Crystal record: AlPSe3 (C2/m)

This crystal was modelled from AlAsSe3 (C2/m) by replacing As by P.

Method
The geometry is from rVV10 (our DFT code, 420 eV cutoff) under symmetry constraints. Values from the hybrid HSE06+D3(BJ) (our DFT code) and the machine-learned potential MACE-MPA-0+D3(BJ) follow a separate relaxation.

Computing times, on virtual CPUs of a shared Intel Xeon server
Method | k-points | One run
rVV10 (our DFT code) | 8×8×8 | 4.2 min on 2 CPUs
r2SCAN+D3(BJ) (our DFT code) | 8×8×8 | 2.5 min on 2 CPUs
HSE06+D3(BJ) (our DFT code) | 4×4×4 | 2 min on 2 CPUs
HSE06+D3(BJ) (VASP) | 4×4×4 | not given
MACE-MPA-0+D3(BJ) | n/a | under 1 s on 1 CPU
One run is the wall time to compute the 10-atom cell from scratch, at fixed geometry with those k-points, plus any analysis of its bands, orbitals and charges, which differs between methods. Semilocal runs correct the energies, forces and stresses of HSE06+D3(BJ) (our DFT code) for a coarse k-mesh, and a single run's time leaves them out.

The formation energy's elemental references include orthorhombic P. HSE06+D3(BJ) (our DFT code): In tests on layered crystals, this functional made a layer's own lattice about 1% too small, and put the layers about 3% too close. The HSE06+D3(BJ) k-mesh is coarse, which can put its gap about 0.05 eV off. The geometry comes from the rVV10 functional, which tends to make lattice constants too large, by up to about 3%.

Structure
The crystal is monoclinic (C2/m). Its primitive cell in fractional coordinates:
a, b, c = 3.524, 8.718, 9.572 Å; α, β, γ = 66.34°, 100.61°, 101.66°
Al 0.8385 0.0876 0.5894
Al 0.1615 0.9124 0.4106
P 0.5567 0.3555 0.7578
P 0.4433 0.6445 0.2422
Se 0.8569 0.641 0.0729
Se 0.1431 0.359 0.9271
Se 0.7018 0.7892 0.6145
Se 0.2982 0.2108 0.3855
Se 0.5695 0.9332 0.2058
Se 0.4305 0.0668 0.7942

Properties
Property | Method and value
Band gap (eV) | rVV10 gives 0.52, HSE06+D3(BJ) gives 1.48
Formation energy (eV/atom) | rVV10 gives −0.336, HSE06+D3(BJ) gives −0.416, MACE-MPA-0+D3(BJ) gives −0.372
Volume per atom (Å³) | rVV10 gives 26.21, HSE06+D3(BJ) gives 24.03, MACE-MPA-0+D3(BJ) gives 25.52
Bulk modulus (GPa) | rVV10 gives 24, MACE-MPA-0+D3(BJ) gives 19

In rVV10 the gap is direct; the valence edge is mainly Se p. The cohesive energies that follow leave out zero-point motion and spin-orbit coupling. Auxiliary-field quantum Monte Carlo (AFQMC, in our DFT code with VASP) gives a cohesive energy of 3.45 ± 0.07 eV/atom at the rVV10 geometry, while PBEsol gives 3.69, r2SCAN gives 3.35, Hartree-Fock gives 1.61 and the RPA on Hartree-Fock's orbitals gives 2.99.

Stability
At 0 K, rVV10 finds no imaginary vibration at the zone centre.